Computed properties of Ta4Nb4Co (I4/mmm)

Ta4Nb4Co was modelled from Ta8Co (I4/mmm) by replacing 50% of the Ta by Nb in an ordered pattern.

Structure relaxed by r2SCAN in our DFT code. Relaxed separately: the hybrid HSE06 (our DFT code), PBEsol (our DFT code) and the machine-learned potential PET-OMat-S.

Computing times, on virtual CPUs of a shared AMD EPYC server
Method | k-points | One run
r2SCAN (our DFT code) | 11×11×11 | 2.6 min on 1 CPU
r2SCAN (VASP) | 11×11×11 | not given
PBEsol (our DFT code) | 11×11×11 | 98 s on 1 CPU
TM (VASP) | 11×11×11 | not given
r2SCAN (our DFT code, second run) | 11×11×11 | 92 s on 1 CPU
HSE06 (our DFT code) | 10×10×10 | 2 min on 16 CPUs
PET-OMat-S | n/a | under 1 s on 1 CPU
One run is the wall time to compute the 9-atom cell from scratch, at fixed geometry with those k-points, plus any analysis of its bands, orbitals and charges, which differs between methods.

The properties listed below are for a state with no moment on Co. HSE06 tends to make a metal's bands too wide and its moments too large, so a GGA is often nearer to measurement. The density of states is a broadened average over interpolated bands, and can be 20% or more from the value at the Fermi level itself. The k-mesh alone can make changes of about 3% in the density of states, so its trend here is hardly resolved.

Formation energy (eV/atom): r2SCAN gives 0.030, HSE06 gives 0.074, PBEsol gives −0.003, PET-OMat-S gives 0.003
Volume per atom (Å³): r2SCAN gives 17.15, HSE06 gives 17.08, PBEsol gives 16.77, PET-OMat-S gives 17.46
Bulk modulus (GPa): PET-OMat-S gives 184
Density of states within 0.4 eV of E_F (states/eV per atom): r2SCAN gives 0.97, HSE06 gives 0.76, PBEsol gives 1.01

It has no band gap in r2SCAN, and the states at the Fermi level are mainly Ta d and Nb d. It has none in HSE06 either.

At 0 K, PET-OMat-S finds it unstable, with imaginary vibration in a supercell of 36 atoms (down to 39i cm⁻¹). In r2SCAN it is unstable against its elements.

The crystal is tetragonal (I4/mmm). Its primitive cell in POSCAR format:
Ta4Nb4Co
1.0
0 0 -3.3171
4.8239 -4.8239 -1.6585
-4.8239 -4.8239 1.6585
Co Nb Ta
1 4 4
Direct
0 0 0
0.6617 0 0.3235
0.3383 0 0.6765
0.3383 0.3235 0
0.6617 0.6765 0
0.6706 0.3294 0.6706
0.3294 0.6706 0.3294
0 0.6706 0.6706
0 0.3294 0.3294